Relaxed structures: InGa3S4

In InGa3S4, every S atom was replaced by Se or Te. Each began in the structure of InGa3S4, and the atoms and the lattice relaxed within its symmetry.

InGa3Se4 (P3m1), relaxed in PBE+D3(BJ) (Quantum ESPRESSO):
{"group": "P3m1", "cell": {"a": 3.826, "c": 16.157}, "sites": [["Ga", "1b", "1/3", "2/3", 0.8359], ["Ga", "1c", "2/3", "1/3", 0.1733], ["Ga", "1c", "2/3", "1/3", 0.3246], ["In", "1b", "1/3", "2/3", 0.6738], ["Se", "1b", "1/3", "2/3", 0.1017], ["Se", "1b", "1/3", "2/3", 0.3959], ["Se", "1c", "2/3", "1/3", 0.5872], ["Se", "1c", "2/3", "1/3", 0.9076]]}
